Crystal record: BaZnSeTe (R3m)

This crystal was modelled from CaZnSeTe (R3m; itself made from CaTe by substitution) by replacing Ca by Ba.

We optimised the atoms and lattice with plane-wave PBEsol in VASP, keeping the symmetry. We then ran the hybrid HSE06@PBE (GPAW) on the result. For comparison we relaxed it with the machine-learned potential PET-OMat-S.

Computing times, on virtual CPUs of a shared server
Method | k-points | One run
PBEsol (VASP) | 11×11×11 | not given
HSE06@PBE (GPAW) | 6×6×6 | 13 min on 4 CPUs
PET-OMat-S | n/a | under 1 s on 1 CPU
One run is the wall time to compute the 4-atom cell from scratch, at fixed geometry with those k-points, plus any analysis of its bands, orbitals and charges, which differs between methods.

A machine-learned potential finds that this structure, once disturbed, distorts and gains at least 200 meV per atom. Spin-orbit coupling is left out of the properties listed below, though the crystal holds Te.

The crystal is trigonal (R3m). Its primitive cell in POSCAR format:
BaZnSeTe
1.0
-4.3649 0 0
2.1825 -3.7801 0
2.1825 1.26 7.0575
Ba Zn Se Te
1 1 1 1
Direct
0.0175 0.0087 0.0262
0.0018 0.5009 0.5026
0.5267 0.7634 0.2901
0.4541 0.227 0.6811

Ba has 3 Se at 3.13 and 3 Te at 3.50 Å; Zn has 3 Se at 2.93 and 3 Te at 2.82 Å.

At 0 K, PET-OMat-S finds a vibration that is very soft or unstable.

Method | Band gap (eV) | Formation energy (eV/atom) | Volume per atom (Å³) | Harmonic-mean electron mass (m_e)
PBEsol | 0.96 | −0.928 | 29.11 | 0.118
HSE06@PBE | 1.73 | n/a | n/a | n/a
PET-OMat-S | n/a | −0.957 | 30.92 | n/a

In PBEsol the gap is direct; the valence edge is mainly Se p and Te p.